Trigonal Ge3PO4F3 from first principles

The starting structure is a calculated one from the Open Quantum Materials Database.

Method
Structure relaxed by r2SCAN+rVV10 in the program VASP. Also run on that structure: the hybrid HSE06 (VASP) and LDA (GPAW). Relaxed separately: rev-vdW-DF2 (VASP).

Computing times, on virtual CPUs of a shared AMD EPYC server
Method | k-points | One run
r2SCAN+rVV10 (VASP) | 6×6×6 | not given
rev-vdW-DF2 (VASP) | 6×6×6 | not given
LDA (GPAW) | 6×6×6 | 7.7 min on 2 CPUs
r2SCAN (VASP) | 6×6×6 | not given
HSE06 (VASP) | 4×4×4 | not given
One run is the wall time to compute the 11-atom cell from scratch, at fixed geometry with those k-points, plus any analysis of its bands, orbitals and charges, which differs between methods. Semilocal runs correct the energies, forces and stresses of HSE06 (VASP) for a coarse k-mesh, and a single run's time leaves them out.

A machine-learned potential finds that this structure, once disturbed, distorts and gains at least 6 meV per atom. The formation energy's elemental references include orthorhombic P. The HSE06 k-mesh is coarse, which can put its gap about 0.05 eV off.

Properties
Band gap (eV): r2SCAN+rVV10 gives 4.72, HSE06 gives 5.53, rev-vdW-DF2 gives 4.34, LDA gives 4.17
Formation energy (eV/atom): r2SCAN+rVV10 gives −2.053, rev-vdW-DF2 gives −2.006
Volume per atom (Å³): r2SCAN+rVV10 gives 14.98, rev-vdW-DF2 gives 15.74
Harmonic-mean electron mass (m_e): r2SCAN+rVV10 gives 1.089
Harmonic-mean hole mass (m_e): r2SCAN+rVV10 gives 1.92

In r2SCAN+rVV10 the gap is indirect; the valence edge is mainly Ge s and O p; the conduction edge is mainly Ge p.

Structure
The crystal is trigonal (R3). Its primitive cell in POSCAR format:
Ge3PO4F3
1.0
5.6341 3.2529 1.4982
-5.6341 3.2529 1.4982
0 -6.5057 1.4982
O F P Ge
4 3 1 3
Direct
0.497 0.497 0.497
0.9791 0.1993 0.9711
0.1993 0.9711 0.9791
0.9711 0.9791 0.1993
0.3552 0.6865 0.8222
0.6865 0.8222 0.3552
0.8222 0.3552 0.6865
0.1556 0.1556 0.1556
0.5575 0.5629 0.9199
0.5629 0.9199 0.5575
0.9199 0.5575 0.5629

Ge has 2 F at 1.89 to 2.13 and 2 O at 1.88 to 2.48 Å; P has 4 O at 1.53 Å.